Crystal record: La5YAg4 (P4/mmm)

The starting structure is a calculated one from the Alexandria database (agm003640012).

How was it computed?
The geometry is from r2SCAN (our DFT code, 500 eV cutoff) under symmetry constraints. Single-point runs followed with the hybrid HSE06 (our DFT code). Values from PBEsol (our DFT code) and the machine-learned potential SevenNet-0 follow a separate relaxation.

Computing times, on virtual CPUs of a shared AMD EPYC server
Method | k-points | One run
r2SCAN (our DFT code) | 8×8×2 | 75 s on 1 CPU
r2SCAN (VASP) | 8×8×2 | not given
PBEsol (our DFT code) | 8×8×2 | 53 s on 1 CPU
r2SCAN+rVV10+SOC (our DFT code) | 8×8×2 | 49 s on 4 CPUs
OFR2 (VASP) | 8×8×2 | not given
HSE06 (our DFT code) | 8×8×2 | 50 s on 8 CPUs
HISS (our DFT code) | 8×8×2 | 46 s on 8 CPUs
SevenNet-0 | n/a | under 1 s on 1 CPU
One run is the wall time to compute the 10-atom cell from scratch, at fixed geometry with those k-points, plus any analysis of its bands, orbitals and charges, which differs between methods.

HSE06 tends to make a metal's bands too wide and its moments too large, so a GGA is often nearer to measurement. The density of states is a broadened average over interpolated bands, and can be 20% or more from the value at the Fermi level itself.

Where are the atoms?
Tetragonal, P4/mmm (No. 123), with a = 3.808 Å, c = 20.270 Å
Y 1d (1/2, 1/2, 1/2)
Ag 2h (1/2, 1/2, 0.0939), 2h (1/2, 1/2, 0.2855)
La 1a (0, 0, 0), 2g (0, 0, 0.1897), 2g (0, 0, 0.3763)

What does the calculation predict?
Property | r2SCAN | HSE06 | PBEsol | SevenNet-0
Formation energy (eV/atom) | −0.202 | n/a | −0.171 | −0.205
Volume per atom (Å³) | 29.40 | n/a | 27.79 | 29.70
Bulk modulus (GPa) | n/a | n/a | 49 | 44
Density of states at E_F (states/eV per atom) | 1.04 | 0.80 | 1.21 | n/a
Shear modulus (GPa) | n/a | n/a | 16 | 7
Debye temperature from elasticity (K) | n/a | n/a | 162 | 110
Highest phonon at Γ (cm⁻¹) | n/a | n/a | 110 | 103

It has no band gap in r2SCAN. It has none in HSE06 or HISS either.

What is known of its stability?
At 0 K, PBEsol finds no imaginary vibration at the zone centre.